Relaxed structures: HfTi3Si8

The amount of In in HfTi3Si8 was varied, by putting it in place of one Si atom (next to 2 Hf, 6 Si and 4 Ti) in cells of 36, 24 and 12 atoms. In each cell the atoms and the lattice relaxed.

HfTi3Si8 (Amm2), relaxed in PBE (VASP):
{"group": "Amm2", "cell": {"a": 7.196, "b": 3.585, "c": 13.841}, "sites": [["Hf", "2a", 0, 0, 0.8962], ["Si", "2a", 0, 0, 0.2444], ["Si", "2a", 0, 0, 0.5603], ["Si", "2b", 0.5, 0, 0.2495], ["Si", "2b", 0.5, 0, 0.5639], ["Si", "4c", 0.2533, 0, 0.7468], ["Si", "4c", 0.2584, 0, 0.446], ["Ti", "2b", 0.5, 0, 0.8942], ["Ti", "4c", 0.2514, 0, 0.1029]]}

HfTi3Si8 (Amm2), relaxed in SCAN (VASP):
{"group": "Amm2", "cell": {"a": 7.147, "b": 3.559, "c": 13.761}, "sites": [["Hf", "2a", 0, 0, 0.8962], ["Si", "2a", 0, 0, 0.245], ["Si", "2a", 0, 0, 0.5607], ["Si", "2b", 0.5, 0, 0.2497], ["Si", "2b", 0.5, 0, 0.5635], ["Si", "4c", 0.2531, 0, 0.747], ["Si", "4c", 0.2578, 0, 0.4459], ["Ti", "2b", 0.5, 0, 0.8939], ["Ti", "4c", 0.2524, 0, 0.1026]]}

In substituting for Si (next to 2 Hf, 6 Si and 4 Ti) in HfTi3Si8 (Amm2), 4.17% In, relaxed in PBE (VASP):
36
Lattice="-7.2567 3.6036 0 -0.001 -5.4073 -6.9471 -0.001 -5.4073 6.9471" pbc="T T T"
Hf -7.256 -1.815 -5.483
Si -3.627 -3.599 -3.472
Si -0.004 -7.186 -3.395
Si -5.403 -5.409 -3.438
Si -1.851 -5.397 -3.432
Si -0.001 -3.605 -3.385
Si -5.41 -1.793 -3.436
Si -1.848 -1.813 -3.436
Ti -1.921 -7.13 -1.445
Ti -1.825 -3.605 -1.426
Ti -5.354 -3.527 -1.447
Ti -5.432 -0.001 -1.426
In -0.002 -9.012 -1.004
Si -3.654 -5.38 -0.857
Si -3.629 -1.803 -0.865
Si -0.003 -5.419 -0.833
Si -7.255 1.813 -0.833
Si -1.872 -5.403 0.748
Si -5.386 1.797 0.748
Si -1.904 -9.017 0.819
Si -5.356 -5.404 0.819
Si -5.389 -1.803 0.755
Si -1.869 -1.803 0.755
Ti -3.63 -7.21 1.465
Hf -0.003 -7.198 1.464
Ti -3.619 -3.6 1.461
Hf -0.001 -3.605 1.453
Ti -3.639 -0.006 1.461
Si -3.631 -5.414 3.475
Si -5.408 -3.616 3.515
Si -1.856 -3.605 3.509
Si -3.629 -1.803 3.466
Si -7.255 -1.828 3.553
Ti -1.905 -5.486 5.5
Ti -5.338 -1.884 5.503
Si -3.605 -3.633 6.091

In substituting for Si (next to 2 Hf, 6 Si and 4 Ti) in HfTi3Si8 (Amm2), 6.25% In, relaxed in PBE (VASP):
24
Lattice="0 -1.809 -6.9674 0 -7.235 -0.0003 -7.2777 3.6175 0.0001" pbc="T T T"
Si -1.881 -3.62 -6.226
Si -5.397 -0.002 -6.226
Si -1.897 -7.233 -6.131
Si -5.38 -3.616 -6.131
Ti -3.637 -5.427 -5.504
Hf 0 -5.408 -5.484
Ti -3.641 -1.809 -5.504
Hf 0 -1.828 -5.504
Si -5.415 -5.428 -3.451
Si -3.638 -3.617 -3.489
Si -1.863 -1.81 -3.451
Si -3.64 0 -3.489
Si 0 -7.26 -3.397
Si -1.86 -5.426 -3.443
Si 0 -3.594 -3.404
Si -5.418 -1.808 -3.443
Ti -5.36 -3.7 -1.452
Ti -1.918 -3.535 -1.451
Ti -1.918 -0.082 -1.452
Ti -5.359 0.083 -1.45
In 0 -5.424 -1
Si -3.588 -5.426 -0.849
Si -3.689 -1.808 -0.848
Si 0 -1.809 -0.833

In substituting for Si (next to 2 Hf, 6 Si and 4 Ti) in HfTi3Si8 (Amm2), 12.5% In, relaxed in PBE (VASP):
12
Lattice="0 3.617 0 0 -1.8085 -7.0398 -7.4084 0 0" pbc="T T T"
Si -5.479 0 -6.224
Si -1.929 0 -6.224
Ti -3.704 1.808 -5.566
Hf 0 1.808 -5.51
Si -3.704 0 -3.536
Si -5.496 1.809 -3.484
Si -1.912 1.809 -3.484
Si 0 0 -3.436
Ti -5.362 0 -1.486
Ti -2.046 0 -1.486
In 0 1.808 -1.004
Si -3.704 1.809 -0.8

In substituting for Si (next to 2 Hf, 6 Si and 4 Ti) in HfTi3Si8 (Amm2), 12.5% In, relaxed in SCAN (VASP):
12
Lattice="0 3.5935 0 0 -1.7968 -6.9978 -7.3407 0 0" pbc="T T T"
Si -5.43 0 -6.181
Si -1.911 0 -6.181
Ti -3.67 1.797 -5.536
Hf 0 1.797 -5.482
Si -3.67 0 -3.517
Si -5.45 1.797 -3.466
Si -1.891 1.797 -3.466
Si 0 0 -3.424
Ti -5.322 0 -1.479
Ti -2.019 0 -1.479
In 0 1.797 -0.98
Si -3.67 1.797 -0.795
